Relaxed structures: IrPtSi2

Biaxial strain was applied to IrPtSi2 in the (010) plane. Positive strain is tensile. Indices refer to the conventional cell of the ordered crystal (P21/m). The atoms and the rest of the lattice relaxed, so that the only stress is the imposed one.

IrPtSi2 (P21/m), relaxed in LDA (SIESTA):
{"group": "P2_1/m", "cell": {"a": 5.407, "b": 3.534, "c": 6.007, "beta": 90.58}, "sites": [["Ir", "2e", 0, 0.25, 0.8015], ["Pt", "2e", 0.5, 0.25, 0.6992], ["Si", "2e", 0.1669, 0.25, 0.4209], ["Si", "2e", 0.3072, 0.75, 0.9164]]}

IrPtSi2 (P21/m), -1% biaxial strain in the (010) plane, relaxed in PBE (VASP):
{"group": "P2_1/m", "cell": {"a": 5.418, "b": 3.615, "c": 6.034, "beta": 90.72}, "sites": [["Ir", "2e", 0.001, 0.75, 0.1998], ["Pt", "2e", 0.4987, 0.25, 0.7018], ["Si", "2e", 0.1655, 0.25, 0.4203], ["Si", "2e", 0.307, 0.75, 0.9153]]}

IrPtSi2 (P21/m), -1% biaxial strain in the (010) plane, relaxed in LDA (SIESTA):
{"group": "P2_1/m", "cell": {"a": 5.353, "b": 3.57, "c": 5.948, "beta": 90.58}, "sites": [["Ir", "2e", 0.0013, 0.25, 0.8022], ["Pt", "2e", 0.4987, 0.75, 0.3014], ["Si", "2e", 0.1654, 0.25, 0.4185], ["Si", "2e", 0.3085, 0.75, 0.914]]}

IrPtSi2 (P21/m), +1% biaxial strain in the (010) plane, relaxed in PBE (VASP):
{"group": "P2_1/m", "cell": {"a": 5.527, "b": 3.549, "c": 6.156, "beta": 90.72}, "sites": [["Ir", "2e", 0.0038, 0.75, 0.2013], ["Pt", "2e", 0.4956, 0.25, 0.703], ["Si", "2e", 0.168, 0.25, 0.4244], ["Si", "2e", 0.3045, 0.75, 0.9196]]}

IrPtSi2 (P21/m), +1% biaxial strain in the (010) plane, relaxed in LDA (SIESTA):
{"group": "P2_1/m", "cell": {"a": 5.461, "b": 3.497, "c": 6.068, "beta": 90.58}, "sites": [["Ir", "2e", 0.0012, 0.75, 0.1991], ["Pt", "2e", 0.4987, 0.25, 0.6995], ["Si", "2e", 0.1683, 0.25, 0.4231], ["Si", "2e", 0.3059, 0.75, 0.9187]]}

IrPtSi2 (P21/m), +2% biaxial strain in the (010) plane, relaxed in PBE (VASP):
{"group": "P2_1/m", "cell": {"a": 5.582, "b": 3.514, "c": 6.217, "beta": 90.72}, "sites": [["Ir", "2e", 0.0051, 0.75, 0.2019], ["Pt", "2e", 0.494, 0.25, 0.7034], ["Si", "2e", 0.1692, 0.25, 0.4264], ["Si", "2e", 0.3035, 0.75, 0.9217]]}

IrPtSi2 (P21/m), +2% biaxial strain in the (010) plane, relaxed in LDA (SIESTA):
{"group": "P2_1/m", "cell": {"a": 5.515, "b": 3.45, "c": 6.128, "beta": 90.58}, "sites": [["Ir", "2e", 0.002, 0.75, 0.1992], ["Pt", "2e", 0.4977, 0.25, 0.6993], ["Si", "2e", 0.1695, 0.25, 0.4257], ["Si", "2e", 0.3053, 0.75, 0.9214]]}

IrPtSi2 (P21/m), +2% biaxial strain in the (010) plane, other dimensions held, relaxed in PBE (VASP):
{"group": "P2_1/m", "cell": {"a": 5.582, "b": 3.582, "c": 6.217, "beta": 90.72}, "sites": [["Ir", "2e", 0.0069, 0.75, 0.2027], ["Pt", "2e", 0.492, 0.25, 0.7048], ["Si", "2e", 0.1686, 0.25, 0.4244], ["Si", "2e", 0.3021, 0.75, 0.9193]]}

IrPtSi2 (P21/m), +2% biaxial strain in the (010) plane, other dimensions held, relaxed in LDA (SIESTA):
{"group": "P2_1/m", "cell": {"a": 5.515, "b": 3.534, "c": 6.128, "beta": 90.58}, "sites": [["Ir", "2e", 0.0041, 0.75, 0.2004], ["Pt", "2e", 0.4955, 0.25, 0.701], ["Si", "2e", 0.1693, 0.25, 0.4228], ["Si", "2e", 0.3033, 0.75, 0.918]]}
